Magnetic moments of V4Cr2Co3O18 (P-1)

The starting structure is that of NiV2O6 (P-1), with the V on one of its sites replaced by Cr, and Ni replaced by Co.

Method
VASP relaxed the atoms and the lattice in PBE+U, with PBE PAW potentials (O, V_pv, Cr_pv, Co), a 520 eV cutoff, Gaussian smearing of 0.05 eV, U = 3.25 eV on V d, U = 3.7 eV on Cr d, U = 3.32 eV on Co d and 5×3×3 k-points along the computed cell's own vectors. r2SCAN was run once at that geometry, with no U, from the same starting spins. Its potential for Cr has the 3p shell in the core. The spins are collinear and spin–orbit coupling is left out, so no moment has an orbital part. An atom's moment is the part within a sphere round it, so the atoms' moments needn't add up to the cell's. In a test, such moments on V to Ni lay typically 0.2 to 0.4 μB from measured ordered moments. In a test, a search of spin orders like the one below ended with antiparallel spins for three in four known antiferromagnets, and with parallel ones for seven in eight ferromagnets.

Computing times, on virtual CPUs of a shared server
Method | k-points | Work | Runs | Total CPU time
PBE+U (VASP) | 5×3×3 | 1 cell of 27 atoms, relaxed | 25 | 42 h
r2SCAN (VASP) | 5×3×3 | 1 cell of 27 atoms, fixed geometry | 1 | 2.1 h
A total includes any relaxation, mostly from another method's geometry, and further runs for band edges, spin states, other properties or references, whose cells and meshes can differ.

In a metal, r2SCAN tends to overstate moments. The PBE+U formation energy is against the pure elements, each relaxed by the same method but with no U on V, Cr or Co. It includes the fitted corrections of Wang et al. (2021) that the Materials Project uses: −0.687 eV for each O, −1.700 eV for each V, −1.999 eV for each Cr and −1.638 eV for each Co. In a test on known compounds, such values lay typically 0.05 eV per atom from measured enthalpies, and over 0.18 in one case of ten. It doesn't show whether the crystal is stable against other compounds.

Results
Net spin moment of the 27-atom cell: PBE+U gives 5.00 μB, r2SCAN gives 5.00 μB
Formation energy: PBE+U gives −1.947 eV/atom
Volume: PBE+U gives 11.23 Å³ per atom

In PBE+U the state given has antiparallel spins that don't cancel, and no gap or one of under 0.1 eV. Its spins started with sizes of 4 μB on Cr and 4 μB on Co. The crystal was first relaxed from a start with parallel spins, and two other patterns of signs were then tried at that geometry. The lower lay 49 meV per atom of Co or Cr below the first state, so it was relaxed in its turn and is the one given. The first had parallel spins, with a net moment of 13.00 μB for this cell. An order that wasn't tried may lie lower. The same was done from low starting moments on Co, which ended 40 meV per atom higher, with up to 0.4 μB on Co. The relaxation kept the symmetry of the atoms and their starting spins. Any distortions of under 0.02 Å were then averaged out.

Structure
The crystal is triclinic, P-1 (No. 2), with a = 4.810 Å, b = 7.162 Å, c = 8.993 Å, α = 79.6°, β = 89.0°, γ = 84.5°. These and the sites are of the conventional cell, and the computed one has 27 atoms.

Element | Site | Position | Spin moment in PBE+U (μB) | Spin moment in r2SCAN (μB)
O | 2i | 0.2194, 0.4568, 0.7499 | 0.02 | 0.02
O | 2i | 0.2956, 0.4749, 0.4183 | 0.04 | 0.03
O | 2i | 0.2920, 0.4830, 0.0842 | 0.00 | 0.00
O | 2i | 0.3564, 0.8053, 0.1930 | 0.08 | 0.09
O | 2i | 0.6548, 0.1697, 0.1096 | 0.03 | 0.06
O | 2i | 0.6953, 0.1489, 0.5087 | 0.37 | 0.33
O | 2i | 0.1640, 0.1279, 0.6430 | 0.34 | 0.33
O | 2i | 0.1109, 0.1832, 0.2949 | 0.06 | 0.08
O | 2i | 0.1636, 0.1519, 0.9827 | 0.08 | 0.10
V | 2i | 0.1167, 0.4245, 0.2619 | 0.03 | 0.00
V | 2i | 0.5410, 0.7176, 0.0341 | 0.09 | 0.05
Cr | 2i | 0.4510, 0.2997, 0.6129 | −2.68 | −2.48
Co | 2i | 0.0006, 0.9863, 0.1707 | 2.90 | 2.85
Co | 1b | 0, 0, 1/2 | 2.01 | 1.90